Relaxed structures: Mg2VI6

Sheets with different numbers of layers were taken from layered Mg2VI6, stacked as in the bulk. Each sheet stands free in vacuum, and its atoms and in-plane lattice relaxed.

Mg2VI6 (C2/m), spin-polarized, relaxed in rVV10:
{"group": "C2/m", "cell": {"a": 18.06, "b": 4.169, "c": 8.337, "beta": 103.21}, "sites": [["I", "4i", 0.0003, 0.5, 0.762], ["I", "4i", 0.1634, 0, 0.0817], ["I", "4i", 0.1659, 0, 0.5821], ["Mg", "4i", 0.1666, 0.5, 0.3322], ["V", "2a", 0, 0, 0]]}

Mg2VI6 (C2/m), spin-polarized, relaxed in r2SCAN+rVV10:
{"group": "C2/m", "cell": {"a": 18.112, "b": 4.128, "c": 8.356, "beta": 104.26}, "sites": [["I", "4i", 0.0008, 0.5, 0.2372], ["I", "4i", 0.1627, 0, 0.0847], ["I", "4i", 0.1674, 0, 0.5795], ["Mg", "4i", 0.1664, 0.5, 0.3322], ["V", "2a", 0, 0, 0]]}

A sheet of Mg2VI6 (C2/m), 1 layer, spin-polarized, relaxed in r2SCAN+D3(BJ):
9
Lattice="10.9168 0.0018 0 -0.7834 4.0591 0 0 0 16.3979" pbc="T T F"
I 4.678 0.903 6.518
I 0.733 2.247 6.582
I 7.839 3.618 6.551
V 0 0 8.199
Mg 7.025 1.356 8.197
Mg 3.108 2.705 8.2
I 2.294 0.443 9.847
I 9.401 1.814 9.816
I 5.456 3.158 9.88

A sheet of Mg2VI6 (C2/m), 1 layer, spin-polarized, relaxed in rVV10:
9
Lattice="10.9947 0.0008 0 -0.7894 4.0902 0 0 0 16.3979" pbc="T T F"
I 4.711 0.909 6.493
I 7.905 3.647 6.536
I 0.729 2.262 6.576
V 0 0 8.199
Mg 7.074 1.365 8.196
Mg 3.132 2.726 8.201
I 9.476 1.829 9.822
I 2.3 0.444 9.862
I 5.494 3.182 9.905

A sheet of Mg2VI6 (C2/m), 1 layer, spin-polarized, relaxed in r2SCAN+rVV10:
9
Lattice="10.9054 0.0021 0 -0.7825 4.0544 0 0 0 16.3979" pbc="T T F"
I 4.672 0.902 6.518
I 0.731 2.244 6.584
I 7.833 3.614 6.552
V 0 0 8.199
Mg 7.018 1.355 8.197
Mg 3.105 2.702 8.201
I 2.29 0.442 9.846
I 9.392 1.813 9.814
I 5.45 3.155 9.879

A sheet of Mg2VI6 (C2/m), 2 layers, spin-polarized, relaxed in r2SCAN+D3(BJ):
18
Lattice="10.9085 0.0016 0 -0.7829 4.0565 0 0 0 23.1846" pbc="T T F"
I 4.665 0.9 6.465
I 0.722 2.243 6.538
I 7.828 3.615 6.501
Mg 7.012 1.353 8.143
Mg 3.099 2.702 8.149
V 10.117 4.056 8.155
I 2.287 0.441 9.796
I 9.382 1.811 9.768
I 5.445 3.155 9.821
I 6.935 1.339 13.416
I 3.121 2.706 13.388
I 10.089 4.051 13.363
Mg 2.31 0.446 15.036
Mg 9.305 1.796 15.041
V 5.418 3.149 15.029
I 4.686 0.904 16.647
I 0.743 2.247 16.72
I 7.706 3.591 16.684

A sheet of Mg2VI6 (C2/m), 2 layers, spin-polarized, relaxed in rVV10:
18
Lattice="10.9952 0.0003 0 -0.7896 4.0913 0 0 0 23.1846" pbc="T T F"
I 4.706 0.908 6.479
I 7.907 3.648 6.527
I 0.723 2.261 6.576
Mg 7.07 1.365 8.179
Mg 3.129 2.726 8.189
V 10.2 4.091 8.2
I 9.466 1.827 9.819
I 2.3 0.444 9.855
I 5.493 3.182 9.885
I 3.151 2.73 13.33
I 10.164 4.084 13.299
I 6.981 1.347 13.365
Mg 2.322 0.448 14.996
Mg 9.376 1.81 15.006
V 5.457 3.175 14.985
I 4.729 0.913 16.608
I 0.745 2.266 16.706
I 7.75 3.618 16.658

A sheet of Mg2VI6 (C2/m), 2 layers, spin-polarized, relaxed in r2SCAN+rVV10:
18
Lattice="10.9019 0.0017 0 -0.7824 4.0537 0 0 0 23.1846" pbc="T T F"
I 4.661 0.9 6.473
I 0.72 2.241 6.547
I 7.824 3.613 6.509
Mg 7.007 1.352 8.15
Mg 3.096 2.7 8.157
V 10.11 4.054 8.163
I 2.284 0.441 9.806
I 9.377 1.81 9.777
I 5.441 3.153 9.831
I 6.931 1.338 13.407
I 3.122 2.705 13.378
I 10.083 4.049 13.353
Mg 2.309 0.446 15.028
Mg 9.3 1.795 15.034
V 5.415 3.148 15.021
I 4.685 0.904 16.637
I 0.744 2.246 16.712
I 7.7 3.589 16.675
